Relaxed structures: Ru2Al3

In Ru2Al3, one Ru atom in 10 was replaced by V, Ge or W. All runs used one cell of 25 atoms, in which the atoms and the lattice relaxed.

V substituting for Ru in Ru2Al3 (I4/mmm), 1 in 10, spin-polarized, relaxed in r2SCAN:
{"group": "I4", "cell": {"a": 6.892, "c": 14.387}, "sites": [["Al", "2a", 0, 0, 0.4108], ["Al", "2a", 0, 0, 0.6001], ["Al", "2a", 0, 0, 0.7917], ["Al", "8c", 0.0985, 0.2969, 0.2935], ["Al", "8c", 0.0994, 0.3002, 0.9045], ["Al", "8c", 0.1085, 0.3228, 0.1011], ["Ru", "2a", 0, 0, 0.1872], ["Ru", "8c", 0.1035, 0.3001, 0.7067], ["Ru", "8c", 0.106, 0.3018, 0.493], ["V", "2a", 0, 0, 0.0149]]}

V substituting for Ru in Ru2Al3 (I4/mmm), 1 in 10, spin-polarized, relaxed in PBEsol:
{"group": "I4", "cell": {"a": 6.876, "c": 14.384}, "sites": [["Al", "2a", 0, 0, 0.4115], ["Al", "2a", 0, 0, 0.6002], ["Al", "2a", 0, 0, 0.7911], ["Al", "8c", 0.0983, 0.297, 0.2935], ["Al", "8c", 0.0992, 0.2992, 0.9048], ["Al", "8c", 0.1087, 0.323, 0.1009], ["Ru", "2a", 0, 0, 0.1849], ["Ru", "8c", 0.1042, 0.3004, 0.7065], ["Ru", "8c", 0.1065, 0.3019, 0.4933], ["V", "2a", 0, 0, 0.0165]]}

V substituting for Ru in Ru2Al3 (I4/mmm), 1 in 10, spin-polarized, relaxed in HSE03:
{"group": "I4", "cell": {"a": 6.873, "c": 14.399}, "sites": [["Al", "2a", 0, 0, 0.4124], ["Al", "2a", 0, 0, 0.6002], ["Al", "2a", 0, 0, 0.7905], ["Al", "8c", 0.0986, 0.297, 0.2927], ["Al", "8c", 0.0999, 0.3008, 0.9051], ["Al", "8c", 0.1095, 0.3239, 0.1012], ["Ru", "2a", 0, 0, 0.186], ["Ru", "8c", 0.1037, 0.3004, 0.7068], ["Ru", "8c", 0.106, 0.302, 0.4929], ["V", "2a", 0, 0, 0.0161]]}

V substituting for Ru in Ru2Al3 (I4/mmm), 1 in 10, spin-polarized, relaxed in HSE06:
{"group": "I4", "cell": {"a": 6.869, "c": 14.389}, "sites": [["Al", "2a", 0, 0, 0.4125], ["Al", "2a", 0, 0, 0.6001], ["Al", "2a", 0, 0, 0.7903], ["Al", "8c", 0.0987, 0.2973, 0.2927], ["Al", "8c", 0.0999, 0.3008, 0.9051], ["Al", "8c", 0.1096, 0.3241, 0.1013], ["Ru", "2a", 0, 0, 0.186], ["Ru", "8c", 0.1038, 0.3004, 0.7068], ["Ru", "8c", 0.106, 0.302, 0.4928], ["V", "2a", 0, 0, 0.0163]]}

Ge substituting for Ru in Ru2Al3 (I4/mmm), 1 in 10, relaxed in r2SCAN:
{"group": "I4", "cell": {"a": 6.936, "c": 14.268}, "sites": [["Al", "2a", 0, 0, 0.407], ["Al", "2a", 0, 0, 0.6003], ["Al", "2a", 0, 0, 0.7893], ["Al", "8c", 0.1021, 0.2964, 0.294], ["Al", "8c", 0.1031, 0.3115, 0.9028], ["Al", "8c", 0.1061, 0.3172, 0.1033], ["Ge", "2a", 0, 0, 0.9993], ["Ru", "2a", 0, 0, 0.1968], ["Ru", "8c", 0.1026, 0.3004, 0.7073], ["Ru", "8c", 0.1029, 0.3007, 0.4944]]}

Ge substituting for Ru in Ru2Al3 (I4/mmm), 1 in 10, relaxed in PBEsol:
{"group": "I4", "cell": {"a": 6.936, "c": 14.224}, "sites": [["Al", "2a", 0, 0, 0.4073], ["Al", "2a", 0, 0, 0.6002], ["Al", "2a", 0, 0, 0.7893], ["Al", "8c", 0.1021, 0.2964, 0.294], ["Al", "8c", 0.1031, 0.3114, 0.903], ["Al", "8c", 0.1061, 0.317, 0.1031], ["Ge", "2a", 0, 0, 0.0003], ["Ru", "2a", 0, 0, 0.1961], ["Ru", "8c", 0.1028, 0.3005, 0.4947], ["Ru", "8c", 0.1028, 0.3005, 0.707]]}

Ge substituting for Ru in Ru2Al3 (I4/mmm), 1 in 10, relaxed in HSE03:
{"group": "I4", "cell": {"a": 6.913, "c": 14.292}, "sites": [["Al", "2a", 0, 0, 0.2081], ["Al", "2a", 0, 0, 0.4006], ["Al", "2a", 0, 0, 0.5885], ["Al", "8c", 0.1024, 0.2959, 0.0932], ["Al", "8c", 0.104, 0.3133, 0.7028], ["Al", "8c", 0.1072, 0.3189, 0.9039], ["Ge", "2a", 0, 0, 0.7988], ["Ru", "2a", 0, 0, 0.9963], ["Ru", "8c", 0.1027, 0.3006, 0.5075], ["Ru", "8c", 0.1032, 0.3011, 0.2945]]}

Ge substituting for Ru in Ru2Al3 (I4/mmm), 1 in 10, relaxed in HSE06:
{"group": "I4", "cell": {"a": 6.905, "c": 14.296}, "sites": [["Al", "2a", 0, 0, 0.4081], ["Al", "2a", 0, 0, 0.6008], ["Al", "2a", 0, 0, 0.7883], ["Al", "8c", 0.1026, 0.2961, 0.2931], ["Al", "8c", 0.1042, 0.3137, 0.9027], ["Al", "8c", 0.1074, 0.3192, 0.1041], ["Ge", "2a", 0, 0, 0.9983], ["Ru", "2a", 0, 0, 0.1966], ["Ru", "8c", 0.1028, 0.3006, 0.7076], ["Ru", "8c", 0.1036, 0.3012, 0.4945]]}

W substituting for Ru in Ru2Al3 (I4/mmm), 1 in 10, relaxed in r2SCAN:
{"group": "I4", "cell": {"a": 6.914, "c": 14.371}, "sites": [["Al", "2a", 0, 0, 0.4091], ["Al", "2a", 0, 0, 0.5995], ["Al", "2a", 0, 0, 0.7921], ["Al", "8c", 0.0988, 0.298, 0.2939], ["Al", "8c", 0.0996, 0.3017, 0.9048], ["Al", "8c", 0.1101, 0.3267, 0.1006], ["Ru", "2a", 0, 0, 0.1898], ["Ru", "8c", 0.1037, 0.3, 0.7069], ["Ru", "8c", 0.1055, 0.3, 0.4919], ["W", "2a", 0, 0, 0.0172]]}
